Relaxed structures: Cu2CdSnO4

Biaxial strain was applied to Cu2CdSnO4 in the (001) plane. Positive strain is tensile. Indices refer to the conventional cell of the ordered crystal (C2/m). The atoms and the rest of the lattice relaxed, so that the only stress is the imposed one.

Cu2CdSnO4 (C2/m), relaxed in PBEsol (GPAW) (doubtful):
{"group": "C2/m", "cell": {"a": 11.8, "b": 3.242, "c": 5.887, "beta": 100.55}, "sites": [["Cd", "2b", 0, 0.5, 0], ["Cu", "4i", 0.247, 0, 0.3055], ["O", "4i", 0.0886, 0, 0.2329], ["O", "4i", 0.0945, 0.5, 0.6722], ["Sn", "2c", 0, 0, 0.5]]}

Cu2CdSnO4 (C2/m), relaxed in PBEsol+U (VASP):
{"group": "C2/m", "cell": {"a": 11.732, "b": 3.252, "c": 5.901, "beta": 100.7}, "sites": [["Cd", "2b", 0, 0.5, 0], ["Cu", "4i", 0.2471, 0, 0.3036], ["O", "4i", 0.0902, 0, 0.2343], ["O", "4i", 0.0958, 0.5, 0.6726], ["Sn", "2c", 0, 0, 0.5]]}

Cu2CdSnO4 (C2/m), relaxed in PBE+D3(BJ) (CP2K):
{"group": "C2/m", "cell": {"a": 11.928, "b": 3.299, "c": 5.98, "beta": 100.68}, "sites": [["Cd", "2b", 0, 0.5, 0], ["Cu", "4i", 0.2467, 0, 0.3014], ["O", "4i", 0.0885, 0, 0.2325], ["O", "4i", 0.0948, 0.5, 0.6741], ["Sn", "2c", 0, 0, 0.5]]}

Cu2CdSnO4 (C2/m), -2% biaxial strain in the (001) plane, relaxed in PBEsol (GPAW) (doubtful):
{"group": "C2/m", "cell": {"a": 11.566, "b": 3.177, "c": 5.965, "beta": 97.62}, "sites": [["Cd", "2b", 0, 0.5, 0], ["Cu", "4i", 0.2466, 0, 0.3013], ["O", "4i", 0.0886, 0, 0.2261], ["O", "4i", 0.0937, 0.5, 0.6653], ["Sn", "2c", 0, 0, 0.5]]}

Cu2CdSnO4 (C2/m), -2% biaxial strain in the (001) plane, relaxed in PBEsol+U (VASP):
{"group": "C2/m", "cell": {"a": 11.5, "b": 3.187, "c": 5.975, "beta": 97.34}, "sites": [["Cd", "2b", 0, 0.5, 0], ["Cu", "4i", 0.2466, 0, 0.2986], ["O", "4i", 0.0903, 0, 0.2258], ["O", "4i", 0.0954, 0.5, 0.6637], ["Sn", "2c", 0, 0, 0.5]]}

Cu2CdSnO4 (C2/m), -2% biaxial strain in the (001) plane, relaxed in PBE+D3(BJ) (CP2K):
{"group": "C2/m", "cell": {"a": 11.691, "b": 3.233, "c": 6.049, "beta": 97.7}, "sites": [["Cd", "2b", 0, 0.5, 0], ["Cu", "4i", 0.2466, 0, 0.2963], ["O", "4i", 0.0886, 0, 0.2257], ["O", "4i", 0.0939, 0.5, 0.6664], ["Sn", "2c", 0, 0, 0.5]]}

Cu2CdSnO4 (C2/m), -1% biaxial strain in the (001) plane, relaxed in PBEsol (GPAW) (doubtful):
{"group": "C2/m", "cell": {"a": 11.682, "b": 3.21, "c": 5.929, "beta": 99.27}, "sites": [["Cd", "2b", 0, 0.5, 0], ["Cu", "4i", 0.2467, 0, 0.3037], ["O", "4i", 0.0884, 0, 0.2299], ["O", "4i", 0.0941, 0.5, 0.6692], ["Sn", "2c", 0, 0, 0.5]]}

Cu2CdSnO4 (C2/m), -1% biaxial strain in the (001) plane, relaxed in PBEsol+U (VASP):
{"group": "C2/m", "cell": {"a": 11.614, "b": 3.219, "c": 5.94, "beta": 99.16}, "sites": [["Cd", "2b", 0, 0.5, 0], ["Cu", "4i", 0.2468, 0, 0.3016], ["O", "4i", 0.0901, 0, 0.2305], ["O", "4i", 0.0955, 0.5, 0.6686], ["Sn", "2c", 0, 0, 0.5]]}

Cu2CdSnO4 (C2/m), -1% biaxial strain in the (001) plane, relaxed in PBE+D3(BJ) (CP2K):
{"group": "C2/m", "cell": {"a": 11.809, "b": 3.266, "c": 6.015, "beta": 99.29}, "sites": [["Cd", "2b", 0, 0.5, 0], ["Cu", "4i", 0.2466, 0, 0.2993], ["O", "4i", 0.0884, 0, 0.2294], ["O", "4i", 0.0943, 0.5, 0.6705], ["Sn", "2c", 0, 0, 0.5]]}

Cu2CdSnO4 (C2/m), +1% biaxial strain in the (001) plane, relaxed in PBEsol (GPAW) (doubtful):
{"group": "C2/m", "cell": {"a": 11.918, "b": 3.275, "c": 5.844, "beta": 101.7}, "sites": [["Cd", "2b", 0, 0.5, 0], ["Cu", "4i", 0.2473, 0, 0.3069], ["O", "4i", 0.0888, 0, 0.2354], ["O", "4i", 0.0949, 0.5, 0.6749], ["Sn", "2c", 0, 0, 0.5]]}

Cu2CdSnO4 (C2/m), +1% biaxial strain in the (001) plane, relaxed in PBEsol+U (VASP):
{"group": "C2/m", "cell": {"a": 11.85, "b": 3.284, "c": 5.86, "beta": 102.05}, "sites": [["Cd", "2b", 0, 0.5, 0], ["Cu", "4i", 0.2475, 0, 0.3057], ["O", "4i", 0.0905, 0, 0.2377], ["O", "4i", 0.0961, 0.5, 0.676], ["Sn", "2c", 0, 0, 0.5]]}

Cu2CdSnO4 (C2/m), +1% biaxial strain in the (001) plane, relaxed in PBE+D3(BJ) (CP2K):
{"group": "C2/m", "cell": {"a": 12.048, "b": 3.332, "c": 5.942, "beta": 101.72}, "sites": [["Cd", "2b", 0, 0.5, 0], ["Cu", "4i", 0.2468, 0, 0.3034], ["O", "4i", 0.0887, 0, 0.2347], ["O", "4i", 0.0954, 0.5, 0.6762], ["Sn", "2c", 0, 0, 0.5]]}

Cu2CdSnO4 (C2/m), +2% biaxial strain in the (001) plane, relaxed in PBEsol (GPAW) (doubtful):
{"group": "C2/m", "cell": {"a": 12.037, "b": 3.307, "c": 5.802, "beta": 102.78}, "sites": [["Cd", "2b", 0, 0.5, 0], ["Cu", "4i", 0.2476, 0, 0.3084], ["O", "4i", 0.0892, 0, 0.2378], ["O", "4i", 0.0954, 0.5, 0.6773], ["Sn", "2c", 0, 0, 0.5]]}

Cu2CdSnO4 (C2/m), +2% biaxial strain in the (001) plane, relaxed in PBEsol+U (VASP):
{"group": "C2/m", "cell": {"a": 11.969, "b": 3.317, "c": 5.816, "beta": 103.17}, "sites": [["Cd", "2b", 0, 0.5, 0], ["Cu", "4i", 0.2479, 0, 0.307], ["O", "4i", 0.0909, 0, 0.2405], ["O", "4i", 0.0965, 0.5, 0.6788], ["Sn", "2c", 0, 0, 0.5]]}

Cu2CdSnO4 (C2/m), +2% biaxial strain in the (001) plane, relaxed in PBE+D3(BJ) (CP2K):
{"group": "C2/m", "cell": {"a": 12.168, "b": 3.365, "c": 5.902, "beta": 102.7}, "sites": [["Cd", "2b", 0, 0.5, 0], ["Cu", "4i", 0.2471, 0, 0.3054], ["O", "4i", 0.089, 0, 0.2367], ["O", "4i", 0.0959, 0.5, 0.6784], ["Sn", "2c", 0, 0, 0.5]]}

Cu2CdSnO4 (C2/m), +2% biaxial strain in the (001) plane, other dimensions held, relaxed in PBEsol (GPAW) (doubtful):
{"group": "C2/m", "cell": {"a": 12.035, "b": 3.307, "c": 5.891, "beta": 100.74}, "sites": [["Cd", "2b", 0, 0.5, 0], ["Cu", "4i", 0.2471, 0, 0.3095], ["O", "4i", 0.089, 0, 0.2339], ["O", "4i", 0.0949, 0.5, 0.67], ["Sn", "2c", 0, 0, 0.5]]}

Cu2CdSnO4 (C2/m), +2% biaxial strain in the (001) plane, other dimensions held, relaxed in PBEsol+U (VASP):
{"group": "C2/m", "cell": {"a": 11.966, "b": 3.317, "c": 5.905, "beta": 100.91}, "sites": [["Cd", "2b", 0, 0.5, 0], ["Cu", "4i", 0.2473, 0, 0.3075], ["O", "4i", 0.0905, 0, 0.2355], ["O", "4i", 0.096, 0.5, 0.6704], ["Sn", "2c", 0, 0, 0.5]]}

Cu2CdSnO4 (C2/m), +2% biaxial strain in the (001) plane, other dimensions held, relaxed in PBE+D3(BJ) (CP2K):
{"group": "C2/m", "cell": {"a": 12.167, "b": 3.365, "c": 5.984, "beta": 100.87}, "sites": [["Cd", "2b", 0, 0.5, 0], ["Cu", "4i", 0.2468, 0, 0.3058], ["O", "4i", 0.089, 0, 0.2333], ["O", "4i", 0.0953, 0.5, 0.6725], ["Sn", "2c", 0, 0, 0.5]]}
